Relaxed structures: Ba3CaMg2

In Ba3CaMg2, every Ba atom was replaced by Sr or La. Each began in the structure of Ba3CaMg2, and the atoms and the lattice relaxed within its symmetry.

Ba3CaMg2 (P4/mmm), relaxed in AM05 (VASP):
{"group": "P4/mmm", "cell": {"a": 4.287, "c": 14.291}, "sites": [["Ba", "1a", 0, 0, 0], ["Ba", "2g", 0, 0, 0.3022], ["Ca", "1d", 0.5, 0.5, 0.5], ["Mg", "2h", 0.5, 0.5, 0.1528]]}

Sr3CaMg2 (P4/mmm), relaxed in PBEsol (our DFT code):
{"group": "P4/mmm", "cell": {"a": 4.11, "c": 13.831}, "sites": [["Ca", "1d", 0.5, 0.5, 0.5], ["Mg", "2h", 0.5, 0.5, 0.1519], ["Sr", "1a", 0, 0, 0], ["Sr", "2g", 0, 0, 0.3001]]}

Sr3CaMg2 (P4/mmm), relaxed in AM05 (VASP):
{"group": "P4/mmm", "cell": {"a": 4.13, "c": 13.93}, "sites": [["Ca", "1d", 0.5, 0.5, 0.5], ["Mg", "2h", 0.5, 0.5, 0.151], ["Sr", "1a", 0, 0, 0], ["Sr", "2g", 0, 0, 0.2994]]}

La3CaMg2 (P4/mmm), relaxed in PBEsol (our DFT code):
{"group": "P4/mmm", "cell": {"a": 3.939, "c": 12.536}, "sites": [["Ca", "1d", 0.5, 0.5, 0.5], ["La", "1a", 0, 0, 0], ["La", "2g", 0, 0, 0.3015], ["Mg", "2h", 0.5, 0.5, 0.1527]]}

La3CaMg2 (P4/mmm), relaxed in AM05 (VASP):
{"group": "P4/mmm", "cell": {"a": 3.951, "c": 12.635}, "sites": [["Ca", "1d", 0.5, 0.5, 0.5], ["La", "1a", 0, 0, 0], ["La", "2g", 0, 0, 0.3002], ["Mg", "2h", 0.5, 0.5, 0.1517]]}

Sr3CaMg2 (P4/mmm), held on the lattice of Ba3CaMg2, relaxed in r2SCAN (our DFT code):
{"group": "P4/mmm", "cell": {"a": 4.359, "c": 14.617}, "sites": [["Ca", "1d", 0.5, 0.5, 0.5], ["Mg", "2h", 0.5, 0.5, 0.1489], ["Sr", "1a", 0, 0, 0], ["Sr", "2g", 0, 0, 0.2945]]}

Sr3CaMg2 (P4/mmm), held on the lattice of Ba3CaMg2, relaxed in PBEsol (our DFT code):
{"group": "P4/mmm", "cell": {"a": 4.262, "c": 14.165}, "sites": [["Ca", "1d", 0.5, 0.5, 0.5], ["Mg", "2h", 0.5, 0.5, 0.1507], ["Sr", "1a", 0, 0, 0], ["Sr", "2g", 0, 0, 0.2979]]}

Sr3CaMg2 (P4/mmm), held on the lattice of Ba3CaMg2, relaxed in AM05 (VASP):
{"group": "P4/mmm", "cell": {"a": 4.287, "c": 14.29}, "sites": [["Ca", "1d", 0.5, 0.5, 0.5], ["Mg", "2h", 0.5, 0.5, 0.1496], ["Sr", "1a", 0, 0, 0], ["Sr", "2g", 0, 0, 0.297]]}
